Relaxed structures: Ru4Rh5

Films of Ru4Rh5 were cut with (100) or (110) faces. Each has the bulk's composition, and bare surfaces. Indices refer to the conventional cell of the ordered crystal (I4/mmm). On the cubic axes of the simpler crystal in which Ru and Rh aren't told apart, (100) is of the type {110} and (110) is of the type {100}. The in-plane lattice was held at the bulk's, and all atoms relaxed.

The (100) surface of Ru4Rh5 (I4/mmm), 8.0 Å film, relaxed in r2SCAN:
18
Lattice="8.0485 0 0 0 3.7876 0 0 0 19.6948" pbc="T T F"
Rh 2.63 0 6.59
Rh 5.419 0 6.59
Ru 0 0 6.662
Ru 1.286 1.894 7.843
Rh 4.024 1.894 7.83
Ru 6.763 1.894 7.843
Ru 0 0 9.132
Rh 2.668 0 9.158
Rh 5.381 0 9.158
Rh 1.357 1.894 10.537
Rh 6.692 1.894 10.537
Ru 4.024 1.894 10.563
Rh 0 0 11.865
Ru 2.738 0 11.852
Ru 5.31 0 11.852
Ru 4.024 1.894 13.033
Rh 1.394 1.894 13.105
Rh 6.654 1.894 13.105

The (100) surface of Ru4Rh5 (I4/mmm), 8.0 Å film, relaxed in PBEsol:
18
Lattice="8.0086 0 0 0 3.7701 0 0 0 19.6948" pbc="T T F"
Rh 2.621 0 6.606
Rh 5.387 0 6.606
Ru 0 0 6.671
Rh 4.004 1.885 7.84
Ru 1.287 1.885 7.853
Ru 6.721 1.885 7.853
Ru 0 0 9.139
Rh 2.657 0 9.168
Rh 5.352 0 9.168
Rh 1.347 1.885 10.527
Rh 6.661 1.885 10.527
Ru 4.004 1.885 10.556
Ru 2.717 0 11.842
Ru 5.292 0 11.842
Rh 0 0 11.855
Ru 4.004 1.885 13.024
Rh 1.383 1.885 13.089
Rh 6.626 1.885 13.089

The (110) surface of Ru4Rh5 (I4/mmm), 11.3 Å film, relaxed in r2SCAN:
18
Lattice="3.7876 0 0 -1.8938 5.6912 0 0 0 22.5035" pbc="T T F"
Rh 0 0 6.523
Ru 1.894 1.985 6.569
Ru 0 3.707 6.569
Rh 1.894 0 8.356
Rh 0 1.9 8.376
Rh 1.894 3.792 8.376
Rh 0 0 10.328
Ru 1.894 1.926 10.367
Ru 0 3.766 10.367
Ru 0 1.926 12.136
Ru 1.894 3.766 12.136
Rh 1.894 0 12.176
Rh 0 0 14.148
Rh 1.894 1.9 14.128
Rh 0 3.792 14.128
Ru 0 1.985 15.935
Ru 1.894 3.707 15.935
Rh 1.894 0 15.98

The (110) surface of Ru4Rh5 (I4/mmm), 11.3 Å film, relaxed in PBEsol:
18
Lattice="3.7701 0 0 -1.8851 5.6629 0 0 0 22.5035" pbc="T T F"
Rh 0 0 6.551
Ru 1.885 1.956 6.595
Ru 0 3.707 6.595
Rh 1.885 0 8.376
Rh 0 1.893 8.389
Rh 1.885 3.77 8.389
Rh 0 0 10.331
Ru 1.885 1.913 10.366
Ru 0 3.749 10.366
Ru 0 1.913 12.138
Ru 1.885 3.749 12.138
Rh 1.885 0 12.172
Rh 0 0 14.128
Rh 1.885 1.893 14.114
Rh 0 3.77 14.114
Ru 0 1.956 15.909
Ru 1.885 3.707 15.909
Rh 1.885 0 15.953
